Relaxed structures: HfZrNbN3

A uniaxial stress strained HfZrNbN3 along [100]. Positive strain is tensile. Indices refer to the conventional cell of the ordered crystal (Imm2). The atoms and the rest of the lattice relaxed, so that the only stress is the imposed one.

HfZrNbN3 (Imm2), -2% uniaxial strain along [100], relaxed in PBEsol (VASP):
{"group": "Imm2", "cell": {"a": 3.102, "b": 4.463, "c": 9.637}, "sites": [["Hf", "2b", 0, 0.5, 0.6688], ["N", "2a", 0, 0, 0.0063], ["N", "2a", 0, 0, 0.3266], ["N", "2a", 0, 0, 0.6672], ["Nb", "2b", 0, 0.5, 0.3376], ["Zr", "2b", 0, 0.5, 0.9935]]}

HfZrNbN3 (Imm2), -2% uniaxial strain along [100], relaxed in PBE (CP2K):
{"group": "Imm2", "cell": {"a": 3.132, "b": 4.503, "c": 9.764}, "sites": [["Hf", "2b", 0, 0.5, 0.6688], ["N", "2a", 0, 0, 0.0094], ["N", "2a", 0, 0, 0.3241], ["N", "2a", 0, 0, 0.6666], ["Nb", "2b", 0, 0.5, 0.339], ["Zr", "2b", 0, 0.5, 0.9922]]}

HfZrNbN3 (Imm2), -1% uniaxial strain along [100], relaxed in PBEsol (VASP):
{"group": "Imm2", "cell": {"a": 3.134, "b": 4.461, "c": 9.586}, "sites": [["Hf", "2b", 0, 0.5, 0.6686], ["N", "2a", 0, 0, 0.0063], ["N", "2a", 0, 0, 0.3267], ["N", "2a", 0, 0, 0.6671], ["Nb", "2b", 0, 0.5, 0.3376], ["Zr", "2b", 0, 0.5, 0.9936]]}

HfZrNbN3 (Imm2), -1% uniaxial strain along [100], relaxed in PBE (CP2K):
{"group": "Imm2", "cell": {"a": 3.164, "b": 4.5, "c": 9.715}, "sites": [["Hf", "2b", 0, 0.5, 0.6686], ["N", "2a", 0, 0, 0.0094], ["N", "2a", 0, 0, 0.3242], ["N", "2a", 0, 0, 0.6665], ["Nb", "2b", 0, 0.5, 0.339], ["Zr", "2b", 0, 0.5, 0.9923]]}

HfZrNbN3 (Imm2), +1% uniaxial strain along [100], relaxed in PBEsol (VASP):
{"group": "Imm2", "cell": {"a": 3.197, "b": 4.457, "c": 9.483}, "sites": [["Hf", "2b", 0, 0.5, 0.668], ["N", "2a", 0, 0, 0.0064], ["N", "2a", 0, 0, 0.3268], ["N", "2a", 0, 0, 0.667], ["Nb", "2b", 0, 0.5, 0.3376], ["Zr", "2b", 0, 0.5, 0.9942]]}

HfZrNbN3 (Imm2), +1% uniaxial strain along [100], relaxed in PBE (CP2K):
{"group": "Imm2", "cell": {"a": 3.227, "b": 4.496, "c": 9.617}, "sites": [["Hf", "2b", 0, 0.5, 0.668], ["N", "2a", 0, 0, 0.0094], ["N", "2a", 0, 0, 0.3245], ["N", "2a", 0, 0, 0.6662], ["Nb", "2b", 0, 0.5, 0.339], ["Zr", "2b", 0, 0.5, 0.9929]]}

HfZrNbN3 (Imm2), +2% uniaxial strain along [100], relaxed in PBEsol (VASP):
{"group": "Imm2", "cell": {"a": 3.229, "b": 4.454, "c": 9.438}, "sites": [["Hf", "2b", 0, 0.5, 0.6677], ["N", "2a", 0, 0, 0.0064], ["N", "2a", 0, 0, 0.3269], ["N", "2a", 0, 0, 0.6669], ["Nb", "2b", 0, 0.5, 0.3377], ["Zr", "2b", 0, 0.5, 0.9944]]}

HfZrNbN3 (Imm2), +2% uniaxial strain along [100], relaxed in PBE (CP2K):
{"group": "Imm2", "cell": {"a": 3.259, "b": 4.493, "c": 9.571}, "sites": [["Hf", "2b", 0, 0.5, 0.6677], ["N", "2a", 0, 0, 0.0093], ["N", "2a", 0, 0, 0.3247], ["N", "2a", 0, 0, 0.6662], ["Nb", "2b", 0, 0.5, 0.339], ["Zr", "2b", 0, 0.5, 0.9932]]}

HfZrNbN3 (Imm2), +2% uniaxial strain along [100], other dimensions held, relaxed in PBEsol (VASP):
{"group": "Imm2", "cell": {"a": 3.229, "b": 4.459, "c": 9.533}, "sites": [["Hf", "2b", 0, 0.5, 0.6681], ["N", "2a", 0, 0, 0.007], ["N", "2a", 0, 0, 0.3265], ["N", "2a", 0, 0, 0.6667], ["Nb", "2b", 0, 0.5, 0.3381], ["Zr", "2b", 0, 0.5, 0.9936]]}

HfZrNbN3 (Imm2), +2% uniaxial strain along [100], other dimensions held, relaxed in PBE (CP2K):
{"group": "Imm2", "cell": {"a": 3.259, "b": 4.498, "c": 9.665}, "sites": [["Hf", "2b", 0, 0.5, 0.668], ["N", "2a", 0, 0, 0.0098], ["N", "2a", 0, 0, 0.3243], ["N", "2a", 0, 0, 0.666], ["Nb", "2b", 0, 0.5, 0.3394], ["Zr", "2b", 0, 0.5, 0.9925]]}
